Relaxed structures: Cs2BiF6

In Cs2BiF6, every Bi atom was replaced by P or Sb. Each began in the structure of Cs2BiF6, and the atoms and the lattice relaxed within its symmetry.

Cs2BiF6 (Fm-3m), relaxed in r2SCAN (VASP):
{"group": "Fm-3m", "cell": {"a": 9.284}, "sites": [["Bi", "4a", 0, 0, 0], ["Cs", "8c", 0.25, 0.25, 0.25], ["F", "24e", 0, 0, 0.2302]]}

Cs2BiF6 (Fm-3m), relaxed in PBEsol (GPAW):
{"group": "Fm-3m", "cell": {"a": 9.272}, "sites": [["Bi", "4a", 0, 0, 0], ["Cs", "8c", 0.25, 0.25, 0.25], ["F", "24e", 0, 0, 0.23]]}

Cs2BiF6 (Fm-3m), relaxed in mBEEF (VASP):
{"group": "Fm-3m", "cell": {"a": 9.433}, "sites": [["Bi", "4a", 0, 0, 0], ["Cs", "8c", 0.25, 0.25, 0.25], ["F", "24e", 0, 0, 0.2262]]}

Cs2PF6 (Fm-3m), unstable to distortion according to a learned potential, relaxed in PBEsol (GPAW):
{"group": "Fm-3m", "cell": {"a": 8.946}, "sites": [["Cs", "8c", 0.25, 0.25, 0.25], ["F", "24e", 0, 0, 0.2013], ["P", "4a", 0, 0, 0]]}

Cs2PF6 (Fm-3m), unstable to distortion according to a learned potential, relaxed in mBEEF (VASP):
{"group": "Fm-3m", "cell": {"a": 9.105}, "sites": [["Cs", "8c", 0.25, 0.25, 0.25], ["F", "24e", 0, 0, 0.1963], ["P", "4a", 0, 0, 0]]}

Cs2SbF6 (Fm-3m), relaxed in r2SCAN (VASP):
{"group": "Fm-3m", "cell": {"a": 9.21}, "sites": [["Cs", "8c", 0.25, 0.25, 0.25], ["F", "24e", 0, 0, 0.2207], ["Sb", "4a", 0, 0, 0]]}

Cs2SbF6 (Fm-3m), relaxed in PBEsol (GPAW):
{"group": "Fm-3m", "cell": {"a": 9.195}, "sites": [["Cs", "8c", 0.25, 0.25, 0.25], ["F", "24e", 0, 0, 0.2215], ["Sb", "4a", 0, 0, 0]]}

Cs2SbF6 (Fm-3m), relaxed in mBEEF (VASP):
{"group": "Fm-3m", "cell": {"a": 9.356}, "sites": [["Cs", "8c", 0.25, 0.25, 0.25], ["F", "24e", 0, 0, 0.2172], ["Sb", "4a", 0, 0, 0]]}
